Computed properties of Hg3Mg2S4Se (Imm2)

This crystal was derived from Cd3Zn2S4Se (Imm2; itself made from CdS by substitution) by replacing Zn by Mg, then replacing Cd by Hg.

We optimised the atoms and lattice with plane-wave r2SCAN in VASP, keeping the symmetry. For comparison we relaxed it with PBEsol (VASP) and the machine-learned potential SevenNet-l3i5.

Computing times, on virtual CPUs of a shared Intel Xeon server
Method | k-points | One run
r2SCAN (VASP) | 8×8×8 | not given
r2SCAN (GPAW) | 8×8×8 | 43 min on 8 CPUs
PBEsol (VASP) | 8×8×8 | not given
r2SCAN-L (VASP) | 8×8×8 | not given
r2SCAN+D3(BJ) (VASP) | 8×8×8 | not given
HSE06 (VASP) | 5×5×5 | not given
SevenNet-l3i5 | n/a | under 1 s on 1 CPU
One run is the wall time to compute the 10-atom cell from scratch, at fixed geometry with those k-points, plus any analysis of its bands, orbitals and charges, which differs between methods.

A machine-learned potential finds that this structure, once disturbed, distorts and gains at least 63 meV per atom. The formation energy's elemental references include the S8 molecule. The density of states is a broadened average over interpolated bands, and can be 20% or more from the value at the Fermi level itself.

The crystal is orthorhombic (Imm2). Its primitive cell in extended XYZ format, in Å:
10
Lattice="-3.8713 0 0 0 5.4032 0 1.9357 -2.7016 -9.8144" pbc="T T T"
S -1.936 0 -5.931
S 0 2.702 -7.825
S 0 2.702 -4.16
S -1.936 0 -9.777
Mg -1.936 2.702 -9.623
Mg -1.936 2.702 -5.909
Se -1.936 0 -1.794
Hg -1.936 2.702 -1.984
Hg 0 0 -7.874
Hg 0 0 -4.009

Property | Method and value
Formation energy (eV/atom) | r2SCAN gives −0.637, PBEsol gives −0.569, SevenNet-l3i5 gives −0.507
Volume per atom (Å³) | r2SCAN gives 20.53, PBEsol gives 19.99, SevenNet-l3i5 gives 21.12
Density of states within 0.4 eV of E_F (states/eV per atom) | r2SCAN gives 0.23, PBEsol gives 0.25

It has no band gap in r2SCAN, and the states at the Fermi level are mainly S p and Hg d.

At 0 K, SevenNet-l3i5 finds it unstable, with imaginary vibration at the zone centre (down to 46i cm⁻¹).